Relaxed structures: Bi

The outermost plane of Bi on both faces of a (11-20) film of Bi was replaced by In, Sn or Sb. The film has 8 atoms in its cell. They relaxed, at the in-plane lattice that an earlier step gave it.

A (11-20) film of Bi, about 9 Å thick, relaxed in PBEsol (Quantum ESPRESSO):
8
Lattice="6.5046 0.0031 0 -0.2131 4.6685 0 0 0 19.7896" pbc="T T F"
Bi 1.738 0.045 6.618
Bi 4.553 4.627 6.618
Bi 4.87 2.274 8.584
Bi 1.421 2.397 8.584
Bi 4.78 0.065 11.205
Bi 1.511 4.607 11.205
Bi 1.407 2.291 13.171
Bi 4.884 2.381 13.171

A (11-20) film of Bi, about 9 Å thick, with In for the outermost Bi, relaxed in PBEsol (Quantum ESPRESSO):
8
Lattice="6.5046 0.0031 0 -0.2131 4.6685 0 0 0 19.5483" pbc="T T F"
In 1.615 0.003 6.551
In 4.677 4.668 6.551
Bi 1.41 2.345 8.639
Bi 4.882 2.327 8.639
Bi 4.769 0.012 10.909
Bi 1.523 4.66 10.909
In 1.531 2.333 12.997
In 4.761 2.339 12.997

A (11-20) film of Bi, about 9 Å thick, with Sn for the outermost Bi, relaxed in PBEsol (Quantum ESPRESSO):
8
Lattice="6.5046 0.0031 0 -0.2131 4.6685 0 0 0 19.5483" pbc="T T F"
Sn 1.627 0.004 6.543
Sn 4.664 4.668 6.543
Bi 1.516 2.339 8.509
Bi 4.776 2.333 8.509
Bi 4.874 0.006 11.039
Bi 1.417 4.665 11.039
Sn 1.518 2.332 13.006
Sn 4.773 2.34 13.006

A (11-20) film of Bi, about 9 Å thick, with Sb for the outermost Bi, relaxed in PBEsol (Quantum ESPRESSO):
8
Lattice="6.5046 0.0031 0 -0.2131 4.6685 0 0 0 19.5483" pbc="T T F"
Sb 4.669 0.018 6.593
Sb 1.622 4.654 6.593
Bi 1.412 2.329 8.451
Bi 4.879 2.343 8.451
Bi 1.733 0.007 11.097
Bi 4.558 4.665 11.097
Sb 4.981 2.321 12.956
Sb 1.31 2.351 12.956
